Relaxed structures: EuPd

In EuPd, every Pd atom was replaced by Ni, Pt or Au. Each began in the structure of EuPd, and the atoms and the lattice relaxed within its symmetry.

EuPd (Cmcm), spin-polarized, relaxed in PBEsol (VASP):
{"group": "Cmcm", "cell": {"a": 3.958, "b": 10.874, "c": 4.357}, "sites": [["Eu", "4c", 0, 0.1402, 0.75], ["Pd", "4c", 0, 0.4203, 0.75]]}

EuNi (Cmcm), held on the lattice of EuPd, spin-polarized, relaxed in PBEsol (VASP):
{"group": "Cmcm", "cell": {"a": 3.958, "b": 10.874, "c": 4.357}, "sites": [["Eu", "4c", 0, 0.1384, 0.75], ["Ni", "4c", 0, 0.45, 0.75]]}
